Relaxed structures: In8As3Sb5

In In8As3Sb5, one As atom in 9 (site 2 of 3) was replaced by Si or S. All runs used one cell of 48 atoms, in which the atoms and the lattice relaxed.

In8As3Sb5 (Cm), relaxed in r2SCAN:
{"group": "Cm", "cell": {"a": 7.826, "b": 4.521, "c": 29.669, "beta": 95.02}, "sites": [["As", "2a", 0.1546, 0.5, 0.9638], ["As", "2a", 0.1569, 0, 0.4708], ["As", "2a", 0.2825, 0, 0.8475], ["In", "2a", 0.1247, 0.5, 0.8739], ["In", "2a", 0.1272, 0, 0.3813], ["In", "2a", 0.2505, 0.5, 0.2512], ["In", "2a", 0.2527, 0, 0.758], ["In", "2a", 0.3737, 0, 0.1209], ["In", "2a", 0.376, 0.5, 0.6279], ["In", "2a", 0.4968, 0.5, 0.9903], ["In", "2a", 0.4991, 0, 0.4974], ["Sb", "2a", 0.0288, 0, 0.0866], ["Sb", "2a", 0.0311, 0.5, 0.5935], ["Sb", "2a", 0.2822, 0.5, 0.3467], ["Sb", "2a", 0.4055, 0, 0.2166], ["Sb", "2a", 0.4078, 0.5, 0.7235]]}

In8As3Sb5 (Cm), relaxed in PBEsol:
{"group": "Cm", "cell": {"a": 7.789, "b": 4.499, "c": 29.496, "beta": 95.03}, "sites": [["As", "2a", 0.1547, 0.5, 0.9642], ["As", "2a", 0.157, 0, 0.471], ["As", "2a", 0.2827, 0, 0.848], ["In", "2a", 0.1247, 0.5, 0.874], ["In", "2a", 0.1272, 0, 0.3814], ["In", "2a", 0.2504, 0.5, 0.251], ["In", "2a", 0.2529, 0, 0.7585], ["In", "2a", 0.3735, 0, 0.1205], ["In", "2a", 0.3761, 0.5, 0.6283], ["In", "2a", 0.4965, 0.5, 0.9894], ["In", "2a", 0.4992, 0, 0.4974], ["Sb", "2a", 0.0286, 0, 0.086], ["Sb", "2a", 0.0311, 0.5, 0.5936], ["Sb", "2a", 0.2822, 0.5, 0.3466], ["Sb", "2a", 0.4054, 0, 0.2163], ["Sb", "2a", 0.4079, 0.5, 0.7237]]}

In8As3Sb5 (Cm), relaxed in r2SCAN+D3(BJ)-ATM:
{"group": "Cm", "cell": {"a": 7.788, "b": 4.504, "c": 29.546, "beta": 95.0}, "sites": [["As", "2a", 0.2176, 0.5, 0.1524], ["As", "2a", 0.3432, 0.5, 0.5291], ["As", "2a", 0.3455, 0, 0.0362], ["In", "2a", 0.0009, 0.5, 0.5027], ["In", "2a", 0.0032, 0, 0.0098], ["In", "2a", 0.1238, 0, 0.372], ["In", "2a", 0.1261, 0.5, 0.8791], ["In", "2a", 0.2472, 0.5, 0.242], ["In", "2a", 0.2494, 0, 0.7488], ["In", "2a", 0.3727, 0.5, 0.6186], ["In", "2a", 0.3753, 0, 0.1261], ["Sb", "2a", 0.0924, 0, 0.2765], ["Sb", "2a", 0.0946, 0.5, 0.7834], ["Sb", "2a", 0.218, 0, 0.6533], ["Sb", "2a", 0.4689, 0, 0.4066], ["Sb", "2a", 0.4712, 0.5, 0.9135]]}

In8As3Sb5 (Cm), relaxed in HSE06:
{"group": "Cm", "cell": {"a": 7.814, "b": 4.522, "c": 29.618, "beta": 95.02}, "sites": [["As", "2a", 0.2178, 0.5, 0.1528], ["As", "2a", 0.3434, 0.5, 0.5294], ["As", "2a", 0.3454, 0, 0.0359], ["In", "2a", 0.0009, 0.5, 0.5025], ["In", "2a", 0.003, 0, 0.0091], ["In", "2a", 0.1237, 0, 0.3723], ["In", "2a", 0.1257, 0.5, 0.8789], ["In", "2a", 0.2473, 0.5, 0.2425], ["In", "2a", 0.2491, 0, 0.749], ["In", "2a", 0.3728, 0.5, 0.6191], ["In", "2a", 0.3754, 0, 0.126], ["Sb", "2a", 0.0927, 0, 0.2766], ["Sb", "2a", 0.0946, 0.5, 0.7832], ["Sb", "2a", 0.2184, 0, 0.6533], ["Sb", "2a", 0.469, 0, 0.4064], ["Sb", "2a", 0.4709, 0.5, 0.9129]]}

Si substituting for As (site 2 of 3) in In8As3Sb5 (Cm), 1 in 9, relaxed in r2SCAN:
48
Lattice="0 -7.8105 0.0036 -6.7664 -3.9053 0.0018 0 2.6169 -29.5872" pbc="T T T"
Sb -6.764 -9.106 -27.04
Sb -4.511 -5.196 -27.043
Sb -2.258 -1.296 -27.044
In -2.256 -6.5 -26.019
In -4.511 -2.594 -26.01
In 0 -2.595 -26.021
Sb -2.256 -6.5 -23.184
Sb -4.511 -2.596 -23.178
Sb 0.001 -2.595 -23.186
In -4.511 -7.799 -22.142
In -2.253 -3.896 -22.144
In -0.002 0.009 -22.146
Sb -4.511 -7.802 -19.323
Sb -2.254 -3.896 -19.325
Sb -0.001 0.009 -19.326
In -4.511 -5.196 -18.288
In 0 -5.197 -18.284
In -2.256 -1.292 -18.286
As -4.511 -5.196 -15.65
As 0 -5.197 -15.646
As -2.256 -1.292 -15.648
In -6.765 -6.497 -14.86
In -2.257 -6.497 -14.86
In -4.511 -2.593 -14.861
Sb -6.761 -6.495 -12.023
Sb -2.261 -6.495 -12.023
Sb -4.511 -2.599 -12.024
In -4.511 -7.806 -10.986
In -2.248 -3.889 -10.99
In -0.008 0.017 -10.992
Sb -4.511 -7.8 -8.175
Sb -6.761 -3.903 -8.179
Sb -2.26 -3.903 -8.179
In -4.511 -5.198 -7.076
In -0.001 -5.2 -7.1
In -2.255 -1.295 -7.102
Si -4.511 -5.21 -4.509
As 0 -5.209 -4.468
As -2.255 -1.304 -4.469
In -6.702 -6.473 -3.78
In -2.32 -6.473 -3.78
In -4.511 -2.677 -3.783
As -2.244 -6.522 -1.086
As -4.511 -2.597 -1.088
As -0.012 -2.617 -1.088
In -4.511 -7.806 -0.329
In -6.758 -3.916 -0.33
In -2.264 -3.916 -0.33

Si substituting for As (site 2 of 3) in In8As3Sb5 (Cm), 1 in 9, relaxed in PBEsol:
48
Lattice="0.0001 -7.7679 0.0091 -6.7288 -3.8839 0.0047 0.0004 2.6238 -29.4515" pbc="T T T"
Sb -6.725 -9.035 -26.914
Sb -4.486 -5.146 -26.92
Sb -2.246 -1.267 -26.923
In -2.243 -6.441 -25.894
In -4.486 -2.558 -25.887
In 0.001 -2.558 -25.899
Sb -2.243 -6.448 -23.076
Sb -4.486 -2.565 -23.072
Sb 0.001 -2.564 -23.081
In -4.486 -7.739 -22.033
In -2.24 -3.857 -22.038
In -0.002 0.027 -22.042
Sb -4.486 -7.747 -19.229
Sb -2.241 -3.863 -19.234
Sb -0.001 0.021 -19.238
In -4.486 -5.155 -18.198
In 0.001 -5.156 -18.194
In -2.243 -1.272 -18.198
As -4.486 -5.159 -15.569
As 0 -5.16 -15.564
As -2.243 -1.276 -15.569
In -6.727 -6.452 -14.786
In -2.244 -6.453 -14.786
In -4.486 -2.57 -14.79
Sb -6.722 -6.454 -11.962
Sb -2.25 -6.454 -11.962
Sb -4.486 -2.58 -11.965
In -4.486 -7.758 -10.924
In -2.234 -3.861 -10.933
In -0.008 0.023 -10.937
Sb -4.486 -7.753 -8.127
Sb -6.723 -3.878 -8.137
Sb -2.248 -3.878 -8.137
In -0.001 -5.166 -7.06
In -2.241 -1.282 -7.064
In -4.486 -5.162 -7.036
Si -4.486 -5.18 -4.479
As 0 -5.179 -4.436
As -2.243 -1.295 -4.441
In -6.666 -6.435 -3.759
In -2.305 -6.435 -3.759
In -4.486 -2.657 -3.766
As -2.23 -6.484 -1.081
As -4.486 -2.58 -1.087
As -0.012 -2.6 -1.086
In -4.486 -7.758 -0.325
In -6.719 -3.891 -0.328
In -2.253 -3.891 -0.328

Si substituting for As (site 2 of 3) in In8As3Sb5 (Cm), 1 in 9, relaxed in r2SCAN+D3(BJ)-ATM:
48
Lattice="0 -7.7765 0.005 -6.7365 -3.8882 0.0025 0 2.6108 -29.4646" pbc="T T T"
Sb -6.733 -9.06 -26.93
Sb -4.491 -5.166 -26.934
Sb -2.249 -1.283 -26.935
In -2.246 -6.464 -25.911
In -4.491 -2.576 -25.901
In 0 -2.576 -25.913
Sb -2.246 -6.467 -23.09
Sb -4.491 -2.58 -23.083
Sb 0.001 -2.579 -23.092
In -2.243 -3.874 -22.051
In -0.003 0.014 -22.053
In -4.491 -7.76 -22.048
Sb -4.491 -7.765 -19.242
Sb -2.244 -3.877 -19.245
Sb -0.001 0.012 -19.247
In -4.491 -5.171 -18.209
In 0 -5.172 -18.205
In -2.246 -1.283 -18.208
As -4.491 -5.173 -15.581
As 0 -5.173 -15.576
As -2.246 -1.285 -15.579
In -6.735 -6.468 -14.799
In -2.247 -6.468 -14.799
In -4.491 -2.581 -14.801
Sb -6.73 -6.467 -11.975
Sb -2.252 -6.467 -11.975
Sb -4.491 -2.588 -11.976
In -4.491 -7.773 -10.938
In -2.238 -3.872 -10.943
In -0.008 0.016 -10.945
Sb -4.491 -7.765 -8.139
Sb -6.731 -3.886 -8.145
Sb -2.251 -3.886 -8.145
In -0.001 -5.177 -7.066
In -2.245 -1.289 -7.069
In -4.491 -5.174 -7.043
Si -4.491 -5.186 -4.486
As 0 -5.185 -4.443
As -2.245 -1.297 -4.446
In -6.673 -6.443 -3.762
In -2.309 -6.443 -3.762
In -4.491 -2.664 -3.766
As -2.233 -6.491 -1.079
As -4.491 -2.583 -1.082
As -0.012 -2.603 -1.081
In -4.491 -7.768 -0.328
In -6.727 -3.897 -0.33
In -2.255 -3.897 -0.33

S substituting for As (site 2 of 3) in In8As3Sb5 (Cm), 1 in 9, relaxed in r2SCAN (doubtful: the k-mesh, or the interpolation on it, may be too coarse):
48
Lattice="0 -7.8579 -0.0042 -6.7964 -3.9289 -0.0021 0 2.6037 -29.4378" pbc="T T T"
Sb -4.531 -5.254 -26.894
Sb -0.004 -5.246 -26.897
Sb -2.261 -1.317 -26.895
In -2.265 -6.56 -25.881
In -4.531 -2.631 -25.893
In -0.001 -2.631 -25.879
Sb -2.265 -6.556 -23.058
Sb -4.531 -2.625 -23.064
Sb 0 -2.627 -23.056
In -4.531 -7.869 -22.051
In -6.793 -3.937 -22.05
In -2.268 -3.937 -22.05
Sb -4.531 -7.864 -19.227
Sb -6.794 -3.936 -19.226
Sb -2.267 -3.936 -19.226
In -4.531 -5.248 -18.213
In -0.001 -5.247 -18.221
In -2.265 -1.318 -18.219
As -4.531 -5.247 -15.56
As 0 -5.245 -15.57
As -2.265 -1.316 -15.568
In -2.262 -6.559 -14.828
In -4.531 -2.626 -14.826
In -0.003 -2.63 -14.826
Sb -2.257 -6.56 -11.967
Sb -4.531 -2.617 -11.965
Sb -0.009 -2.631 -11.965
In -4.531 -7.852 -10.976
In -6.783 -3.946 -10.972
In -2.279 -3.946 -10.972
Sb -4.531 -7.853 -8.129
Sb -6.786 -3.938 -8.124
Sb -2.276 -3.938 -8.124
In -0.001 -5.243 -7.161
In -2.265 -1.314 -7.159
In -4.531 -5.248 -7.103
As -6.795 -9.169 -4.52
S -4.531 -5.253 -4.473
As -2.267 -1.311 -4.516
In -2.229 -6.577 -3.689
In -4.531 -2.591 -3.688
In -0.037 -2.648 -3.687
As -6.775 -6.535 -1.057
As -2.287 -6.535 -1.057
As -4.531 -2.645 -1.054
In -4.531 -7.877 -0.294
In -2.251 -3.922 -0.294
In -0.014 0.007 -0.292

S substituting for As (site 2 of 3) in In8As3Sb5 (Cm), 1 in 9, relaxed in PBEsol (doubtful: the k-mesh, or the interpolation on it, may be too coarse):
48
Lattice="0.0001 -7.8164 -0.0053 -6.7596 -3.9081 -0.0027 -0.0001 2.5857 -29.283" pbc="T T T"
Sb -4.507 -5.231 -26.754
Sb -0.005 -5.221 -26.757
Sb -2.249 -1.313 -26.754
In -4.507 -2.622 -25.76
In -2.253 -6.53 -25.744
In -0.001 -2.621 -25.741
Sb -2.254 -6.525 -22.938
Sb -4.507 -2.616 -22.946
Sb 0 -2.617 -22.935
In -4.507 -7.832 -21.937
In -6.757 -3.92 -21.935
In -2.256 -3.92 -21.935
Sb -4.507 -7.825 -19.129
Sb -6.757 -3.918 -19.127
Sb -2.256 -3.918 -19.127
In -4.507 -5.224 -18.116
In -0.001 -5.222 -18.127
In -2.253 -1.314 -18.124
As -4.507 -5.223 -15.474
As 0 -5.221 -15.487
As -2.253 -1.313 -15.484
In -2.249 -6.528 -14.751
In -4.507 -2.615 -14.75
In -0.004 -2.62 -14.749
Sb -2.243 -6.528 -11.908
Sb -4.506 -2.602 -11.906
Sb -0.01 -2.62 -11.905
In -4.506 -7.809 -10.919
In -6.744 -3.927 -10.915
In -2.269 -3.927 -10.915
Sb -4.506 -7.809 -8.091
Sb -6.747 -3.917 -8.086
Sb -2.265 -3.917 -8.086
In -4.506 -5.22 -7.06
In 0 -5.215 -7.128
In -2.252 -1.307 -7.125
As -6.758 -9.12 -4.499
As -2.255 -1.304 -4.494
S -4.506 -5.223 -4.443
In -2.223 -6.537 -3.672
In -4.506 -2.585 -3.67
In -0.03 -2.629 -3.669
As -6.737 -6.499 -1.046
As -2.276 -6.499 -1.045
As -4.506 -2.632 -1.042
In -4.506 -7.837 -0.294
In -2.237 -3.9 -0.293
In -0.016 0.008 -0.29

S substituting for As (site 2 of 3) in In8As3Sb5 (Cm), 1 in 9, relaxed in r2SCAN+D3(BJ)-ATM (doubtful: the k-mesh, or the interpolation on it, may be too coarse):
48
Lattice="0 -7.8243 -0.0041 -6.7674 -3.9122 -0.002 0 2.5928 -29.3112" pbc="T T T"
Sb -4.512 -5.232 -26.781
Sb -0.004 -5.223 -26.784
Sb -2.252 -1.311 -26.782
In -2.255 -6.532 -25.77
In -4.512 -2.62 -25.783
In -0.001 -2.62 -25.768
Sb -2.256 -6.528 -22.959
Sb -4.512 -2.615 -22.966
Sb 0 -2.616 -22.957
In -4.512 -7.836 -21.956
In -6.764 -3.921 -21.955
In -2.259 -3.921 -21.955
Sb -4.512 -7.83 -19.144
Sb -6.765 -3.92 -19.143
Sb -2.258 -3.92 -19.143
In -4.512 -5.226 -18.132
In -0.001 -5.225 -18.141
In -2.255 -1.312 -18.139
As -4.512 -5.226 -15.489
As 0 -5.224 -15.5
As -2.256 -1.311 -15.498
In -2.252 -6.532 -14.765
In -4.512 -2.615 -14.763
In -0.003 -2.619 -14.763
Sb -2.247 -6.532 -11.917
Sb -4.512 -2.605 -11.915
Sb -0.009 -2.62 -11.915
In -4.512 -7.817 -10.928
In -6.754 -3.929 -10.924
In -2.27 -3.929 -10.924
Sb -4.512 -7.818 -8.094
Sb -6.756 -3.921 -8.089
Sb -2.267 -3.921 -8.089
In -4.512 -5.224 -7.069
In 0 -5.22 -7.129
In -2.255 -1.308 -7.127
As -6.766 -9.13 -4.499
As -2.257 -1.305 -4.495
S -4.512 -5.229 -4.449
In -2.221 -6.547 -3.675
In -4.512 -2.581 -3.675
In -0.035 -2.635 -3.673
As -6.745 -6.506 -1.052
As -2.278 -6.506 -1.052
As -4.512 -2.633 -1.05
In -4.512 -7.843 -0.296
In -2.241 -3.904 -0.295
In -0.015 0.008 -0.293

S substituting for As (site 2 of 3) in In8As3Sb5 (Cm), 1 in 9, relaxed in HSE06:
48
Lattice="0 -7.8529 0.0003 -6.8021 -3.9264 0.0002 0 2.6188 -29.3782" pbc="T T T"
Sb -4.535 -5.24 -26.832
Sb -0.005 -5.231 -26.832
Sb -2.262 -1.304 -26.833
In -2.267 -6.542 -25.827
In -4.535 -2.616 -25.845
In 0 -2.616 -25.827
Sb -2.267 -6.542 -23.002
Sb -4.535 -2.615 -23.015
Sb 0 -2.616 -23.002
In -4.535 -7.853 -22.007
In -6.799 -3.923 -22.008
In -2.27 -3.923 -22.008
Sb -4.535 -7.851 -19.182
Sb -6.801 -3.925 -19.182
Sb -2.269 -3.925 -19.182
In -4.535 -5.234 -18.18
In 0 -5.233 -18.185
In -2.267 -1.307 -18.185
As -4.535 -5.234 -15.526
As 0 -5.234 -15.533
As -2.267 -1.308 -15.533
In -2.266 -6.544 -14.772
In -4.535 -2.614 -14.772
In -0.002 -2.617 -14.772
Sb -2.259 -6.55 -11.921
Sb -4.535 -2.608 -11.921
Sb -0.009 -2.623 -11.921
In -4.535 -7.839 -10.931
In -6.79 -3.934 -10.931
In -2.28 -3.934 -10.931
Sb -4.535 -7.853 -8.095
Sb -6.801 -3.929 -8.095
Sb -2.269 -3.929 -8.095
In -4.535 -5.237 -7.107
In 0 -5.237 -7.117
In -2.267 -1.31 -7.117
S -4.535 -5.236 -4.502
As 0 -5.236 -4.486
As -2.267 -1.31 -4.487
In -2.25 -6.555 -3.723
In -4.535 -2.597 -3.723
In -0.018 -2.628 -3.723
As -6.78 -6.532 -1.07
As -2.289 -6.532 -1.07
As -4.535 -2.643 -1.07
In -4.535 -7.867 -0.294
In -2.255 -3.919 -0.295
In -0.012 0.007 -0.295
